Relaxed structures: SnGeSe2

Sheets with different numbers of (001) layers were taken from layered SnGeSe2, stacked as in the bulk. Indices refer to the conventional cell of the ordered crystal (Pmc21). Each sheet stands free in vacuum, and its atoms and in-plane lattice relaxed.

A sheet of SnGeSe2 (Pmc21), 2 layers, relaxed in rev-vdW-DF2 (VASP):
8
Lattice="4.0478 0 0 0 4.4489 0 0 0 21.6327" pbc="T T F"
Ge 0 0.625 6.59
Se 2.024 3.354 6.659
Se 0 1.022 9.116
Sn 2.024 2.948 9.39
Ge 0 3.849 12.141
Se 2.024 1.098 12.338
Se 0 3.409 14.679
Sn 2.024 1.492 15.043

A sheet of SnGeSe2 (Pmc21), 4 layers, relaxed in rev-vdW-DF2 (VASP):
16
Lattice="4.0346 0 0 0 4.4626 0 0 0 32.9508" pbc="T T F"
Ge 0 0.607 6.615
Se 2.017 3.348 6.684
Se 0 1.007 9.142
Sn 2.017 2.934 9.419
Ge 0 3.885 12.154
Se 2.017 1.111 12.361
Se 0 3.438 14.711
Sn 2.017 1.541 15.1
Ge 0 0.594 17.796
Se 2.017 3.365 17.995
Se 0 1.039 20.352
Sn 2.017 2.937 20.734
Ge 0 3.863 23.441
Se 2.017 1.104 23.632
Se 0 3.423 25.982
Sn 2.017 1.503 26.34
